Relaxed structures: CoPt4Pd

Films of CoPt4Pd with (110) faces were cut to different thicknesses. Each has the bulk's composition, and bare surfaces. The in-plane lattice was held at the bulk's, and all atoms relaxed.

The (110) surface of CoPt4Pd (P4/mmm), 3.8 Å film, spin-polarized, relaxed in r2SCAN (VASP):
12
Lattice="11.7088 0 0 0 3.8708 0 0 0 14.9226" pbc="T T F"
Pt 1.812 0 6.547
Pd 5.854 0 6.485
Pt 9.897 0 6.547
Pt 3.848 1.935 6.547
Pt 7.861 1.935 6.547
Co 0 1.935 6.584
Co 0 0 8.338
Pt 3.848 0 8.375
Pt 7.861 0 8.375
Pt 1.812 1.935 8.375
Pd 5.854 1.935 8.437
Pt 9.897 1.935 8.375

The (110) surface of CoPt4Pd (P4/mmm), 5.8 Å film, spin-polarized, relaxed in r2SCAN (VASP):
18
Lattice="11.7088 0 0 0 3.8708 0 0 0 16.8452" pbc="T T F"
Pd 5.854 0 6.412
Pt 1.842 0 6.557
Pt 9.867 0 6.557
Co 0 1.935 6.565
Pt 3.831 1.935 6.562
Pt 7.878 1.935 6.562
Co 0 0 8.423
Pt 3.908 0 8.423
Pt 7.801 0 8.423
Pt 1.745 1.935 8.423
Pd 5.854 1.935 8.423
Pt 9.964 1.935 8.423
Pt 1.842 0 10.288
Pt 9.867 0 10.288
Co 0 1.935 10.28
Pt 3.831 1.935 10.284
Pt 7.878 1.935 10.284
Pd 5.854 0 10.434

The (110) surface of CoPt4Pd (P4/mmm), 7.7 Å film, spin-polarized, relaxed in r2SCAN (VASP):
24
Lattice="11.7088 0 0 0 3.8708 0 0 0 18.7677" pbc="T T F"
Pd 5.854 0 6.381
Pt 3.853 1.935 6.536
Pt 7.856 1.935 6.536
Pt 1.846 0 6.56
Pt 9.863 0 6.56
Co 0 1.935 6.614
Co 0 0 8.38
Pt 3.886 0 8.426
Pt 7.822 0 8.426
Pt 1.778 1.935 8.443
Pd 5.854 1.935 8.384
Pt 9.931 1.935 8.443
Pt 1.778 0 10.325
Pt 9.931 0 10.325
Pt 3.886 1.935 10.342
Pt 7.822 1.935 10.342
Pd 5.854 0 10.384
Co 0 1.935 10.387
Co 0 0 12.154
Pt 3.853 0 12.231
Pt 7.856 0 12.231
Pt 1.846 1.935 12.208
Pt 9.863 1.935 12.208
Pd 5.854 1.935 12.387
